MgDy2Mn2 (P4/mbm)

The starting structure is that of Y2Cu2Cd (P4/mbm), with Y replaced by Dy, Cu replaced by Mn, and Cd replaced by Mg.

VASP relaxed the atoms and the lattice in PBE, with PBE PAW potentials (Mg, Mn_pv, Dy_3), a 520 eV cutoff, Gaussian smearing of 0.1 eV and 4×4×7 k-points along the computed cell's own vectors. The spins are collinear and spin–orbit coupling is left out, so no moment has an orbital part. An atom's moment is the part within a sphere round it, so the atoms' moments needn't add up to the cell's. In a test, such moments on V to Ni lay typically 0.2 to 0.4 μB from measured ordered moments. In a test, a search of spin orders like the one below ended with antiparallel spins for three in four known antiferromagnets, and with parallel ones for seven in eight ferromagnets.

Computing times, on virtual CPUs of a shared server
Method | k-points | Work | Runs | Total CPU time
PBE (VASP) | 4×4×7 | 1 cell of 10 atoms, relaxed | 8 | 5.9 h
A total includes any relaxation, mostly from another method's geometry, and further runs for band edges, spin states, other properties or references, whose cells and meshes can differ.

The 4f electrons of Dy are frozen in the core, as in Dy³⁺, so no computed moment includes theirs. By Hund's rules the free ion has 10 μB, from spin and orbit together, and a crystal's field can lower that. The PBE formation energy is against the pure elements, each relaxed by the same method, and has no fitted corrections. In a test on known compounds, such values lay typically 0.05 eV per atom from measured enthalpies, and over 0.18 in one case of ten.

Net spin moment of the 10-atom cell, without the 4f electrons of Dy: PBE gives 10.25 μB
Formation energy: PBE gives 0.116 eV/atom
Volume: PBE gives 22.26 Å³ per atom

In PBE the state given has antiparallel spins that don't cancel, and no gap or one of under 0.1 eV. Its spins started with sizes of 4 μB on Mn. The crystal was first relaxed from a start with parallel spins, and two other patterns of signs were then tried at that geometry. The first state is the one given. The nearest other had antiparallel spins that cancel, and lay 58 meV per atom of Mn above it. An order that wasn't tried may lie lower. The relaxation kept the symmetry of the atoms and their starting spins. Any distortions of under 0.02 Å were then averaged out.

As the formation energy is positive, the crystal is unstable against its elements in this method.

The crystal is tetragonal (P4/mbm). Its 10-atom cell in fractional coordinates:
a, b, c = 7.59, 7.59, 3.864 Å; α, β, γ = 90°, 90°, 90°
Mg 0 0 0
Mg 0.5 0.5 0
Mn 0.119 0.619 0
Mn 0.881 0.381 0
Mn 0.619 0.881 0
Mn 0.381 0.119 0
Dy 0.6696 0.1696 0.5
Dy 0.3304 0.8304 0.5
Dy 0.1696 0.3304 0.5
Dy 0.8304 0.6696 0.5

Spin moments in μB, without the 4f electrons of Dy, in the same order of atoms:
PBE: −0.04 −0.04 3.05 3.05 3.05 3.05 −0.37 −0.37 −0.37 −0.37